Relaxed structures: In4P3As

The outermost plane of As on both faces of a (11-20) film of In4P3As was replaced by N or Sb. The film has 40 atoms in its cell. They relaxed, at the in-plane lattice that an earlier step gave it.

A (11-20) film of In4P3As, about 10 Å thick ({110} on the underlying cubic axes), relaxed in PBEsol:
40
Lattice="13.9071 0 0 -1.2641 7.1513 0 0 0 21.386" pbc="T T F"
As 10.73 3.028 6.117
P 0.652 1.297 6.318
P 6.862 4.854 6.309
P 3.127 6.653 6.326
In 9.302 5.063 6.868
In 3.056 1.52 6.995
In 13.185 3.304 6.965
In 5.534 6.874 6.992
In 0.125 0.13 8.536
In 10.123 1.928 8.458
In 6.364 3.703 8.544
In 2.599 5.485 8.546
P 7.615 1.472 8.611
P 3.853 3.257 8.628
P 0.085 5.035 8.614
As 10.177 6.82 8.558
In 6.994 0.11 10.693
P 0.704 1.421 10.693
In 3.225 1.885 10.693
As 10.782 3.193 10.693
In -0.526 3.677 10.693
P 6.951 5.002 10.693
In 9.464 5.466 10.693
P 3.203 6.788 10.693
In 0.125 0.13 12.85
P 7.615 1.472 12.775
P 3.853 3.257 12.758
In 6.364 3.703 12.842
P 0.085 5.035 12.772
In 2.599 5.485 12.84
As 10.177 6.82 12.828
In 10.123 1.928 12.928
In 3.056 1.52 14.391
In 13.185 3.304 14.421
In 5.534 6.874 14.394
In 9.302 5.063 14.518
P 0.652 1.297 15.068
P 6.862 4.854 15.077
P 3.127 6.653 15.06
As 10.73 3.028 15.269

A (11-20) film of In4P3As, about 10 Å thick ({110} on the underlying cubic axes), relaxed in r2SCAN+D4:
40
Lattice="13.9071 0 0 -1.2641 7.1513 0 0 0 21.386" pbc="T T F"
As 10.729 3.03 6.106
P 0.652 1.299 6.306
P 6.866 4.855 6.296
P 3.128 6.655 6.313
In 9.308 5.074 6.836
In 13.188 3.314 6.93
In 3.06 1.53 6.96
In 5.54 6.883 6.956
In 0.121 0.127 8.527
In 10.124 1.924 8.452
In 6.364 3.7 8.535
In 2.596 5.483 8.537
P 7.613 1.464 8.603
P 3.85 3.251 8.62
P 0.08 5.029 8.606
As 10.173 6.814 8.552
In 6.994 0.108 10.693
P 0.701 1.417 10.693
In 3.224 1.885 10.693
As 10.78 3.19 10.693
In -0.529 3.676 10.693
P 6.951 4.998 10.693
In 9.466 5.465 10.693
P 3.201 6.785 10.693
P 7.613 1.464 12.783
P 3.85 3.251 12.766
P 0.08 5.029 12.78
In 2.596 5.483 12.849
As 10.173 6.814 12.834
In 0.121 0.127 12.859
In 10.124 1.924 12.934
In 6.364 3.7 12.851
In 3.06 1.53 14.426
In 5.54 6.883 14.43
In 13.188 3.314 14.456
In 9.308 5.074 14.55
P 0.652 1.299 15.08
P 6.866 4.855 15.09
P 3.128 6.655 15.073
As 10.729 3.03 15.28

A (11-20) film of In4P3As, about 10 Å thick ({110} on the underlying cubic axes), with N for the outermost As, relaxed in PBEsol:
40
Lattice="13.9071 0 0 -1.2641 7.1513 0 0 0 22.1536" pbc="T T F"
P 0.514 1.374 6.734
P 6.999 4.771 6.709
P 3.128 6.677 6.713
N 10.814 3.248 7.283
In 5.587 6.804 7.346
In 2.977 1.55 7.354
In 9.463 4.84 7.371
In 12.904 3.297 7.466
In 10.147 1.92 8.826
In 6.371 3.649 8.926
In 2.583 5.495 8.923
As 10.194 6.815 8.909
In 0.121 0.168 8.965
P 7.643 1.427 8.969
P 3.846 3.266 8.993
P 0.059 5.071 8.968
In 7.022 0.072 11.077
P 0.714 1.499 11.077
In 3.241 1.902 11.077
As 10.78 3.181 11.077
In -0.543 3.754 11.077
P 6.968 4.958 11.077
In 9.483 5.479 11.077
P 3.21 6.796 11.077
In 0.121 0.168 13.189
P 7.643 1.427 13.185
P 3.846 3.266 13.161
In 6.371 3.649 13.228
P 0.059 5.071 13.186
In 2.583 5.495 13.23
As 10.194 6.815 13.245
In 10.147 1.92 13.327
In 12.904 3.297 14.688
In 2.977 1.55 14.8
In 9.463 4.84 14.783
In 5.587 6.804 14.808
N 10.814 3.248 14.871
P 0.514 1.374 15.42
P 6.999 4.771 15.445
P 3.128 6.677 15.441

A (11-20) film of In4P3As, about 10 Å thick ({110} on the underlying cubic axes), with N for the outermost As, relaxed in r2SCAN+D4:
40
Lattice="13.9071 0 0 -1.2641 7.1513 0 0 0 22.1536" pbc="T T F"
P 0.516 1.375 6.717
P 7 4.769 6.694
P 3.13 6.678 6.699
In 2.983 1.559 7.317
N 10.819 3.259 7.289
In 9.467 4.848 7.34
In 5.593 6.811 7.311
In 12.909 3.304 7.43
In 10.149 1.922 8.823
In 6.371 3.644 8.917
In 2.581 5.492 8.913
As 10.186 6.812 8.902
In 0.114 0.164 8.952
P 7.643 1.42 8.96
P 3.843 3.259 8.985
P 0.055 5.065 8.962
In 7.021 0.071 11.077
P 0.709 1.491 11.077
In 3.237 1.9 11.077
As 10.778 3.183 11.077
In -0.546 3.751 11.077
P 6.967 4.954 11.077
In 9.485 5.481 11.077
P 3.208 6.792 11.077
In 0.114 0.164 13.201
P 7.643 1.42 13.193
P 3.843 3.259 13.168
In 6.371 3.644 13.237
P 0.055 5.065 13.191
In 2.581 5.492 13.24
In 10.149 1.922 13.33
As 10.186 6.812 13.251
In 12.909 3.304 14.723
In 2.983 1.559 14.837
In 9.467 4.848 14.814
In 5.593 6.811 14.843
N 10.819 3.259 14.865
P 0.516 1.375 15.436
P 7 4.769 15.46
P 3.13 6.678 15.454

A (11-20) film of In4P3As, about 10 Å thick ({110} on the underlying cubic axes), with Sb for the outermost As, relaxed in PBEsol:
40
Lattice="13.9071 0 0 -1.2641 7.1513 0 0 0 22.1536" pbc="T T F"
Sb 10.716 2.988 6.263
P 0.692 1.269 6.696
P 6.817 4.875 6.691
P 3.124 6.641 6.709
In 9.251 5.139 7.205
In 13.277 3.309 7.305
In 3.078 1.507 7.39
In 5.514 6.893 7.389
In 10.118 1.928 8.838
In 0.127 0.116 8.91
In 6.362 3.719 8.931
In 2.6 5.48 8.935
As 10.172 6.818 8.947
P 7.608 1.485 9
P 3.855 3.253 9.018
P 0.091 5.021 9.006
In 6.987 0.122 11.077
P 0.701 1.397 11.077
In 3.219 1.878 11.077
As 10.78 3.191 11.077
In -0.526 3.653 11.077
P 6.948 5.017 11.077
In 9.462 5.461 11.077
P 3.203 6.785 11.077
P 3.855 3.253 13.136
P 0.091 5.021 13.148
In 0.127 0.116 13.244
P 7.608 1.485 13.154
In 6.362 3.719 13.222
In 2.6 5.48 13.219
As 10.172 6.818 13.207
In 10.118 1.928 13.316
In 3.078 1.507 14.763
In 13.277 3.309 14.849
In 5.514 6.893 14.765
In 9.251 5.139 14.948
P 3.124 6.641 15.445
P 0.692 1.269 15.458
P 6.817 4.875 15.463
Sb 10.716 2.988 15.891

A (11-20) film of In4P3As, about 10 Å thick ({110} on the underlying cubic axes), with Sb for the outermost As, relaxed in r2SCAN+D4:
40
Lattice="13.9071 0 0 -1.2641 7.1513 0 0 0 22.1536" pbc="T T F"
Sb 10.713 2.989 6.242
P 0.692 1.27 6.685
P 6.821 4.878 6.68
P 3.124 6.642 6.697
In 9.258 5.153 7.172
In 13.281 3.32 7.268
In 3.083 1.517 7.356
In 5.518 6.903 7.354
In 10.12 1.925 8.83
In 0.123 0.112 8.901
In 6.361 3.717 8.923
In 2.598 5.477 8.927
As 10.169 6.812 8.941
P 7.606 1.479 8.992
P 3.852 3.247 9.01
P 0.086 5.014 8.998
In 6.988 0.121 11.077
P 0.698 1.393 11.077
In 3.218 1.877 11.077
As 10.777 3.187 11.077
In -0.529 3.65 11.077
P 6.949 5.014 11.077
In 9.464 5.459 11.077
P 3.202 6.782 11.077
P 3.852 3.247 13.143
P 7.606 1.479 13.161
In 6.361 3.717 13.231
P 0.086 5.014 13.155
In 2.598 5.477 13.227
As 10.169 6.812 13.212
In 0.123 0.112 13.252
In 10.12 1.925 13.324
In 3.083 1.517 14.798
In 5.518 6.903 14.8
In 13.281 3.32 14.886
In 9.258 5.153 14.982
P 0.692 1.27 15.469
P 6.821 4.878 15.474
P 3.124 6.642 15.457
Sb 10.713 2.989 15.912
